Relaxed structures: SrSnO3

In SrSnO3, a fraction x of the Sr atoms was replaced by Ca. Every composition used one cell of 10 atoms with 2 of these sites, and the atoms and the lattice relaxed.

SrCaSn2O6 (Fm-3m), unstable to distortion according to a learned potential, relaxed in LDA (Quantum ESPRESSO):
{"group": "Fm-3m", "cell": {"a": 8.007}, "sites": [["Ca", "4a", 0, 0, 0], ["O", "24d", 0, 0.25, 0.25], ["Sn", "8c", 0.25, 0.25, 0.25], ["Sr", "4b", 0, 0, 0.5]]}
